Monoclinic In5Ga3As8 from first principles

In5Ga3As8 was built from In5Ga3Sb8 (C2/m; itself made from InSb by substitution) by replacing Sb by As.

r2SCAN: meta-GGA DFT (our DFT code), gave the structure
HSE06: hybrid DFT (our DFT code), relaxed for itself
PBEsol: plane-wave DFT (our DFT code), relaxed for itself

Computing times, on virtual CPUs of a shared AMD EPYC server
Method | k-points | One run
r2SCAN (our DFT code) | 5×5×5 | 93 s on 2 CPUs
r2SCAN (VASP) | 5×5×5 | not given
PBEsol (our DFT code) | 5×5×5 | 1.8 min on 1 CPU
r2SCAN+rVV10 (our DFT code) | 5×5×5 | 52 s on 2 CPUs
HISS (our DFT code) | 5×5×5 | 3.2 min on 12 CPUs
HSE06 (our DFT code) | 5×5×5 | 99 s on 12 CPUs
HSE06 (VASP) | 6×6×6 | not given
One run is the wall time to compute the 16-atom cell from scratch, at fixed geometry with those k-points, plus any analysis of its bands, orbitals and charges, which differs between methods. HSE06 (VASP) takes its exact exchange from every second k-point along each axis.

A machine-learned potential finds that this structure, once disturbed, distorts and gains at least 80 meV per atom. HSE06 tends to make a metal's bands too wide and its moments too large, so a GGA is often nearer to measurement. The density of states is a broadened average over interpolated bands, and can be 20% or more from the value at the Fermi level itself.

The crystal is monoclinic (C2/m). Its primitive cell in extended XYZ format, in Å:
16
Lattice="6.7979 -3.9348 0.0069 6.7979 3.9348 0.0069 -2.2569 0 6.4075" pbc="T T T"
Ga 0 0 0
Ga 5.669 -1.973 3.211
Ga 5.669 1.973 3.211
In 3.399 -1.967 0.003
In 3.399 1.967 0.003
In 6.798 0 0.007
In 2.265 0 3.271
In 9.074 0 3.15
As 3.527 2.042 4.796
As 6.762 0 4.716
As 3.527 -2.042 4.796
As -0.119 0 4.795
As 11.458 0 1.627
As 7.812 2.042 1.626
As 4.577 0 1.705
As 7.812 -2.042 1.626

Formation energy (eV/atom): r2SCAN gives −0.100, HSE06 gives −0.054, PBEsol gives −0.047
Volume per atom (Å³): r2SCAN gives 21.43, HSE06 gives 21.42, PBEsol gives 21.07
Density of states within 0.4 eV of E_F (states/eV per atom): r2SCAN gives 0.46, HSE06 gives 0.40, PBEsol gives 0.49

It has no band gap in r2SCAN, and the states at the Fermi level are mainly As p. It has none in HISS or HSE06 either.

At 0 K, the machine-learned potential SevenNet-0 finds no imaginary vibration in a supercell of 32 atoms.